Crystal record: Rb2NaTiOF5 (I4mm)

This crystal was built from K2NaTiOF5 (I4mm) by replacing K by Rb.

How was it computed?
The geometry is from r2SCAN (our DFT code, 500 eV cutoff) under symmetry constraints. Single-point runs followed with the hybrid HSE06 (our DFT code). Values from PBEsol (our DFT code) and the machine-learned potential SevenNet-l3i5+D3(BJ) follow a separate relaxation.

Computing times, on virtual CPUs of a shared AMD EPYC server
Method | k-points | One run
r2SCAN (our DFT code) | 6×6×6 | 40 s on 1 CPU
PBEsol (our DFT code) | 6×6×6 | 23 s on 1 CPU
r2SCAN+D3(BJ) (our DFT code) | 6×6×6 | 32 s on 1 CPU
r2SCANh (VASP) | 3×3×3 | not given
HSE06 (our DFT code) | 3×3×3 | 31 s on 1 CPU
HSE06+BSE (VASP) | 5×5×5 | not given
SevenNet-l3i5+D3(BJ) | n/a | under 1 s on 1 CPU
PBEsol+DMFT (w2dynamics) | 8×8×8 | not given
One run is the wall time to compute the 10-atom cell from scratch, at fixed geometry with those k-points, plus any analysis of its bands, orbitals and charges, which differs between methods. The time of a method with +BSE in its name includes its semilocal bands and screening, but not the run whose gap it borrows. DMFT's k-points and times are for primitive cells, which can have fewer atoms, and one run covers its bands and all the iterations of its loop.

Where are the atoms?
The crystal is tetragonal (I4mm). Its primitive cell in fractional coordinates:
a, b, c = 5.989, 5.989, 5.989 Å; α, β, γ = 120.11°, 120.11°, 89.81°
O 0.9668 0.9668 0
F 0.5177 0.5177 0
F 0.9712 0.9712 0.4568
F 0.9712 0.5144 0
F 0.5144 0.5144 0.5432
F 0.5144 0.9712 0
Na 0.248 0.248 0
Rb 0.5011 0.0011 0.5
Rb 0.0011 0.5011 0.5
Ti 0.767 0.767 0

Na has 5 F at 2.29 to 2.30 and 1 O at 2.39 Å; Ti has 5 F at 1.94 to 2.12 and 1 O at 1.70 Å.

What does the calculation predict?
Band gap (eV): r2SCAN gives 4.55, HSE06 gives 6.07, PBEsol gives 4.15
Formation energy (eV/atom): r2SCAN gives −3.310, PBEsol gives −3.062, SevenNet-l3i5+D3(BJ) gives −3.134
Volume per atom (Å³): r2SCAN gives 15.17, PBEsol gives 15.18, SevenNet-l3i5+D3(BJ) gives 15.57
Mean static permittivity: r2SCAN gives 6.8, PBEsol gives 7.9
Bulk modulus (GPa): PBEsol gives 43, SevenNet-l3i5+D3(BJ) gives 43
Mean electronic permittivity: r2SCAN gives 2.31, PBEsol gives 2.42

In r2SCAN the gap is direct; the valence edge is mainly O p; the conduction edge is mainly Ti d. Dynamical mean-field theory (PBEsol+DMFT in w2dynamics; U = 4.6 eV and J = 0.57 eV on Ti d; a static U of 12 eV on F p and 8 eV on O p) describes the paramagnet at 600 K. Such results depend on U and J, and a gap is typically 0.6 eV off. The paramagnet is an insulator, whose states are 11% Ti d just below the gap and 93% just above. It has a gap of about 4.7 eV and no large unscreened d moment. Excitons were added by the Bethe-Salpeter equation (HSE06+BSE, in VASP), on PBEsol bands moved rigidly to the gap of HSE06. In tests, such excitons' binding energies lay up to 35% above those of published calculations. The ions are held still. In a polar crystal their screening weakens the real binding, at times severalfold if it is well under 1 eV. HSE06's gap is often 1 to 3 eV too narrow in a wide-gap crystal, and about 1 eV in a thin film, which puts the excitons too low by as much, and an index up to 15% too high. In HSE06+BSE, the lowest direct exciton's binding energy is 3.85 eV and the lowest bright exciton's energy is 4.80 eV. The binding energy counts from the smallest direct gap, and that exciton is dark or weak.

What is known of its stability?
At 0 K, r2SCAN finds no imaginary vibration at the zone centre.